Relaxed structures: Ta2NbIr

One point defect at a time was put into Ta2NbIr: Nb vacancy; Ta-on-Ir antisite. The perfect cell has 32 atoms. Its lattice was held, and the atoms relaxed.

Ta2NbIr (P42/mmc), relaxed in r2SCAN+SOC:
{"group": "P4_2/mmc", "cell": {"a": 5.162, "c": 5.104}, "sites": [["Ir", "2d", 0, 0.5, 0.5], ["Nb", "2f", 0.5, 0.5, 0.25], ["Ta", "4l", 0, 0.2493, 0]]}

A neutral Nb vacancy in Ta2NbIr (P42/mmc), 32-atom cell, relaxed in r2SCAN:
{"group": "I-4m2", "cell": {"a": 10.32, "c": 10.22}, "sites": [["Ir", "8i", 0, 0.2493, 0.8732], ["Ir", "8i", 0, 0.252, 0.3736], ["Nb", "2a", 0, 0, 0], ["Nb", "2c", 0, 0.5, 0.25], ["Nb", "2d", 0, 0.5, 0.75], ["Nb", "4e", 0, 0, 0.2655], ["Nb", "4f", 0, 0.5, 0.501], ["Ta", "16j", 0.1253, 0.2483, 0.6223], ["Ta", "16j", 0.1256, 0.2474, 0.1243]]}

A neutral Nb vacancy in Ta2NbIr (P42/mmc), 32-atom cell, relaxed in PBEsol:
{"group": "I-4m2", "cell": {"a": 10.259, "c": 10.163}, "sites": [["Ir", "8i", 0, 0.2493, 0.873], ["Ir", "8i", 0, 0.2522, 0.3738], ["Nb", "2a", 0, 0, 0], ["Nb", "2c", 0, 0.5, 0.25], ["Nb", "2d", 0, 0.5, 0.75], ["Nb", "4e", 0, 0, 0.2657], ["Nb", "4f", 0, 0.5, 0.501], ["Ta", "16j", 0.1254, 0.2483, 0.6223], ["Ta", "16j", 0.1255, 0.2473, 0.1244]]}

A neutral Ta-on-Ir antisite in Ta2NbIr (P42/mmc), 32-atom cell, relaxed in r2SCAN:
{"group": "Immm", "cell": {"a": 10.22, "b": 10.32, "c": 10.32}, "sites": [["Ir", "2b", 0, 0.5, 0.5], ["Ir", "2c", 0, 0, 0.5], ["Ir", "2d", 0, 0.5, 0], ["Ir", "8k", 0.25, 0.25, 0.25], ["Nb", "8n", 0.1239, 0.2493, 0.5], ["Nb", "8n", 0.1265, 0.2498, 0], ["Ta", "2a", 0, 0, 0], ["Ta", "8l", 0, 0.1259, 0.251], ["Ta", "8l", 0, 0.3763, 0.2505], ["Ta", "8m", 0.2488, 0.5, 0.124], ["Ta", "8m", 0.2491, 0.5, 0.3729]]}

A neutral Ta-on-Ir antisite in Ta2NbIr (P42/mmc), 32-atom cell, relaxed in PBEsol:
{"group": "Immm", "cell": {"a": 10.163, "b": 10.259, "c": 10.259}, "sites": [["Ir", "2b", 0, 0.5, 0.5], ["Ir", "2c", 0, 0, 0.5], ["Ir", "2d", 0, 0.5, 0], ["Ir", "8k", 0.25, 0.25, 0.25], ["Nb", "8n", 0.1242, 0.2492, 0.5], ["Nb", "8n", 0.1262, 0.2503, 0], ["Ta", "2a", 0, 0, 0], ["Ta", "8l", 0, 0.1257, 0.2514], ["Ta", "8l", 0, 0.376, 0.2506], ["Ta", "8m", 0.2486, 0.5, 0.3733], ["Ta", "8m", 0.2488, 0.5, 0.1242]]}

A neutral Ta-on-Ir antisite in Ta2NbIr (P42/mmc), 32-atom cell, relaxed in r2SCAN+SOC:
{"group": "Immm", "cell": {"a": 10.207, "b": 10.323, "c": 10.323}, "sites": [["Ir", "2b", 0, 0.5, 0.5], ["Ir", "2c", 0, 0, 0.5], ["Ir", "2d", 0, 0.5, 0], ["Ir", "8k", 0.25, 0.25, 0.25], ["Nb", "8n", 0.124, 0.2493, 0.5], ["Nb", "8n", 0.1264, 0.2498, 0], ["Ta", "2a", 0, 0, 0], ["Ta", "8l", 0, 0.1259, 0.2512], ["Ta", "8l", 0, 0.3762, 0.2504], ["Ta", "8m", 0.2489, 0.5, 0.3729], ["Ta", "8m", 0.2489, 0.5, 0.124]]}
